Relaxed structures: MgPb2S3

In MgPb2S3, every Pb atom was replaced by Cd or Sn. Each began in the structure of MgPb2S3, and the atoms and the lattice relaxed within its symmetry.

MgPb2S3 (Immm), relaxed in SCAN+rVV10 (VASP):
{"group": "Immm", "cell": {"a": 3.941, "b": 5.79, "c": 12.28}, "sites": [["Mg", "2a", 0, 0, 0], ["Pb", "4i", 0, 0, 0.3325], ["S", "2d", 0, 0.5, 0], ["S", "4j", 0, 0.5, 0.3595]]}

MgPb2S3 (Immm), relaxed in AM05 (SIESTA):
{"group": "Immm", "cell": {"a": 3.99, "b": 5.808, "c": 12.263}, "sites": [["Mg", "2a", 0, 0, 0], ["Pb", "4i", 0, 0, 0.3317], ["S", "2d", 0, 0.5, 0], ["S", "4j", 0, 0.5, 0.3576]]}

MgCd2S3 (Immm), relaxed in PBEsol (Quantum ESPRESSO):
{"group": "Immm", "cell": {"a": 3.771, "b": 5.328, "c": 11.311}, "sites": [["Cd", "4i", 0, 0, 0.3322], ["Mg", "2a", 0, 0, 0], ["S", "2d", 0, 0.5, 0], ["S", "4j", 0, 0.5, 0.3396]]}

MgCd2S3 (Immm), relaxed in r2SCAN+rVV10 (VASP):
{"group": "Immm", "cell": {"a": 3.79, "b": 5.364, "c": 11.391}, "sites": [["Cd", "4i", 0, 0, 0.3321], ["Mg", "2a", 0, 0, 0], ["S", "2d", 0, 0.5, 0], ["S", "4j", 0, 0.5, 0.3409]]}

MgCd2S3 (Immm), relaxed in SCAN+rVV10 (VASP):
{"group": "Immm", "cell": {"a": 3.786, "b": 5.358, "c": 11.395}, "sites": [["Cd", "4i", 0, 0, 0.3334], ["Mg", "2a", 0, 0, 0], ["S", "2d", 0, 0.5, 0], ["S", "4j", 0, 0.5, 0.3406]]}

MgCd2S3 (Immm), relaxed in AM05 (SIESTA):
{"group": "Immm", "cell": {"a": 3.791, "b": 5.357, "c": 11.37}, "sites": [["Cd", "4i", 0, 0, 0.3322], ["Mg", "2a", 0, 0, 0], ["S", "2d", 0, 0.5, 0], ["S", "4j", 0, 0.5, 0.3388]]}

MgSn2S3 (Immm), unstable to distortion according to a learned potential, relaxed in PBEsol (Quantum ESPRESSO):
{"group": "Immm", "cell": {"a": 3.902, "b": 5.648, "c": 11.926}, "sites": [["Mg", "2a", 0, 0, 0], ["S", "2d", 0, 0.5, 0], ["S", "4j", 0, 0.5, 0.3532], ["Sn", "4i", 0, 0, 0.334]]}

MgSn2S3 (Immm), unstable to distortion according to a learned potential, relaxed in r2SCAN (VASP):
{"group": "Immm", "cell": {"a": 3.916, "b": 5.698, "c": 12.118}, "sites": [["Mg", "2a", 0, 0, 0], ["S", "2d", 0, 0.5, 0], ["S", "4j", 0, 0.5, 0.3556], ["Sn", "4i", 0, 0, 0.3352]]}

MgSn2S3 (Immm), unstable to distortion according to a learned potential, relaxed in r2SCAN+rVV10 (VASP):
{"group": "Immm", "cell": {"a": 3.9, "b": 5.669, "c": 12.039}, "sites": [["Mg", "2a", 0, 0, 0], ["S", "2d", 0, 0.5, 0], ["S", "4j", 0, 0.5, 0.3548], ["Sn", "4i", 0, 0, 0.3345]]}

MgSn2S3 (Immm), unstable to distortion according to a learned potential, relaxed in SCAN+rVV10 (VASP):
{"group": "Immm", "cell": {"a": 3.898, "b": 5.675, "c": 12.108}, "sites": [["Mg", "2a", 0, 0, 0], ["S", "2d", 0, 0.5, 0], ["S", "4j", 0, 0.5, 0.3568], ["Sn", "4i", 0, 0, 0.3351]]}

MgSn2S3 (Immm), unstable to distortion according to a learned potential, relaxed in AM05 (SIESTA):
{"group": "Immm", "cell": {"a": 3.94, "b": 5.691, "c": 12.02}, "sites": [["Mg", "2a", 0, 0, 0], ["S", "2d", 0, 0.5, 0], ["S", "4j", 0, 0.5, 0.3533], ["Sn", "4i", 0, 0, 0.3336]]}

MgSn2S3 (Immm), held on the lattice of MgPb2S3, relaxed in HSE06 (VASP):
{"group": "Immm", "cell": {"a": 3.965, "b": 5.815, "c": 12.297}, "sites": [["Mg", "2a", 0, 0, 0], ["S", "2d", 0, 0.5, 0], ["S", "4j", 0, 0.5, 0.356], ["Sn", "4i", 0, 0, 0.3368]]}

MgSn2S3 (Immm), held on the lattice of MgPb2S3, relaxed in PBEsol (Quantum ESPRESSO):
{"group": "Immm", "cell": {"a": 3.948, "b": 5.762, "c": 12.158}, "sites": [["Mg", "2a", 0, 0, 0], ["S", "2d", 0, 0.5, 0], ["S", "4j", 0, 0.5, 0.3536], ["Sn", "4i", 0, 0, 0.335]]}

MgSn2S3 (Immm), held on the lattice of MgPb2S3, relaxed in r2SCAN (VASP):
{"group": "Immm", "cell": {"a": 3.965, "b": 5.823, "c": 12.335}, "sites": [["Mg", "2a", 0, 0, 0], ["S", "2d", 0, 0.5, 0], ["S", "4j", 0, 0.5, 0.3564], ["Sn", "4i", 0, 0, 0.3367]]}

MgSn2S3 (Immm), held on the lattice of MgPb2S3, relaxed in r2SCAN+rVV10 (VASP):
{"group": "Immm", "cell": {"a": 3.947, "b": 5.788, "c": 12.25}, "sites": [["Mg", "2a", 0, 0, 0], ["S", "2d", 0, 0.5, 0], ["S", "4j", 0, 0.5, 0.3554], ["Sn", "4i", 0, 0, 0.3358]]}

MgSn2S3 (Immm), held on the lattice of MgPb2S3, relaxed in SCAN+rVV10 (VASP):
{"group": "Immm", "cell": {"a": 3.94, "b": 5.788, "c": 12.279}, "sites": [["Mg", "2a", 0, 0, 0], ["S", "2d", 0, 0.5, 0], ["S", "4j", 0, 0.5, 0.3574], ["Sn", "4i", 0, 0, 0.3366]]}

MgSn2S3 (Immm), held on the lattice of MgPb2S3, relaxed in AM05 (SIESTA):
{"group": "Immm", "cell": {"a": 3.99, "b": 5.809, "c": 12.262}, "sites": [["Mg", "2a", 0, 0, 0], ["S", "2d", 0, 0.5, 0], ["S", "4j", 0, 0.5, 0.3536], ["Sn", "4i", 0, 0, 0.3347]]}
